Crystal record: PbSn5S6 (C2/m)

PbSn5S6 was built from PbSn5Te6 (C2/m) by replacing Te by S.

How was it computed?
We optimised the atoms and lattice with plane-wave r2SCAN in our DFT code, keeping the symmetry. For comparison we relaxed it with the hybrid HSE06 (our DFT code) and PBEsol (our DFT code).

Computing times, on virtual CPUs of a shared AMD EPYC server
Method | k-points | One run
r2SCAN (our DFT code) | 4×4×4 | 58 s on 1 CPU
r2SCAN (VASP) | 4×4×4 | not given
PBEsol (our DFT code) | 4×4×4 | 35 s on 1 CPU
mBJ (VASP) | 4×4×4 | not given
MS-B86bl (VASP) | 4×4×4 | not given
PBE0 (our DFT code) | 2×2×2 | 50 s on 1 CPU
HSE06 (our DFT code) | 2×2×2 | 44 s on 1 CPU
One run is the wall time to compute the 12-atom cell from scratch, at fixed geometry with those k-points, plus any analysis of its bands, orbitals and charges, which differs between methods. Semilocal runs correct the energies, forces and stresses of PBE0 (our DFT code) and HSE06 (our DFT code) for a coarse k-mesh, and a single run's time leaves them out.

A machine-learned potential finds that this structure, once disturbed, distorts and gains at least 16 meV per atom. The formation energy's elemental references include the S8 molecule.

What does the calculation predict?
Property | Method and value
Formation energy (eV/atom) | r2SCAN gives −0.457, HSE06 gives −0.382, PBEsol gives −0.486
Volume per atom (Å³) | r2SCAN gives 24.84, HSE06 gives 24.69, PBEsol gives 23.97
Bulk modulus (GPa) | PBEsol gives 60
Shear modulus (GPa) | PBEsol gives 32
Debye temperature from elasticity (K) | PBEsol gives 273
Highest TO phonon at Γ (cm⁻¹) | PBEsol gives 228

It has no band gap in r2SCAN. It has none in HSE06 either.

What is known of its stability?
The polar vibrations of monochalcogenides of Ge, Sn or Pb are sensitive to the pseudopotential, the basis and, with a narrow gap or none, the k-mesh. Under one functional, two programs can differ on them by tens of cm⁻¹, and even on whether the cell is stable, so a difference between methods needn't come from the functional. At 0 K, PBEsol finds it unstable, with imaginary vibration at the zone centre (down to 59i cm⁻¹).

Where are the atoms?
The crystal is monoclinic (C2/m). Its primitive cell in extended XYZ format, in Å:
12
Lattice="3.5768 -6.1812 0.003 3.5768 6.1812 0.003 -2.3803 0 6.7379" pbc="T T T"
Sn 2.387 0 3.372
Sn 3.577 -2.034 0.003
Sn 3.577 2.034 0.003
Sn 2.387 -4.099 3.372
Sn 2.387 4.099 3.372
S 0.062 0 5.08
S 4.711 0 1.664
S 3.552 -2.093 5.018
S 1.221 2.093 1.725
S 1.221 -2.093 1.725
S 3.552 2.093 5.018
Pb 0 0 0